Crystal record: Mg3Pd2CuGa3 (P-62m)

Mg3Pd2CuGa3 was modelled from Mg3Pd2AuGa3 (P-62m) by replacing Au by Cu.

r2SCAN: meta-GGA DFT (our DFT code), gave the structure
PBEsol: plane-wave DFT (our DFT code), relaxed for itself
PET-OMat-S: machine-learned potential, relaxed for itself

Computing times, on virtual CPUs of a shared Intel Xeon server
Method | k-points | One run
r2SCAN (our DFT code) | 5×5×10 | 90 s on 1 CPU
PBEsol (our DFT code) | 5×5×10 | 56 s on 1 CPU
OFR2 (VASP) | 5×5×10 | not given
LAK (VASP) | 5×5×10 | not given
HSE06 (our DFT code) | 5×5×10 | 2.4 min on 6 CPUs
PET-OMat-S | n/a | under 1 s on 1 CPU
One run is the wall time to compute the 9-atom cell from scratch, at fixed geometry with those k-points, plus any analysis of its bands, orbitals and charges, which differs between methods.

The resistivity is only the part that phonons cause in a perfect, ordered crystal, by the Boltzmann equation with harmonic phonons and no thermal expansion. In tests, half of 74 compounds measured 1.1 to 2 times r2SCAN's value, or 1.2 to 2.1 times PBEsol's, in part from their defects. A quarter measured more, carbides often several times as much, and a few about a third less than was computed. The mean over directions is the inverse of the mean conductivity, and is near a polycrystal's value.

The crystal is hexagonal (P-62m). Its primitive cell in extended XYZ format, in Å:
9
Lattice="7.2887 0 0 -3.6443 6.3122 0 0 0 3.117" pbc="T T T"
Mg -2.251 3.899 0
Mg 4.502 0 0
Mg 1.393 2.413 0
Ga -1.019 1.765 1.558
Ga 2.038 0 1.558
Ga 2.625 4.547 1.558
Pd 3.644 2.104 1.558
Pd 0 4.208 1.558
Cu 0 0 0

Property | r2SCAN | PBEsol | PET-OMat-S
Formation energy (eV/atom) | −0.449 | −0.460 | −0.452
Volume per atom (Å³) | 15.93 | 15.77 | 16.41
Resistivity from phonons at 300 K (mean over directions), in μΩ cm | 16.4 | 15.1 | n/a
Bulk modulus (GPa) | n/a | 93 | 80

It has no band gap in r2SCAN. It has none in HSE06 either.

At 0 K, r2SCAN finds no imaginary vibration in a supercell of 144 atoms.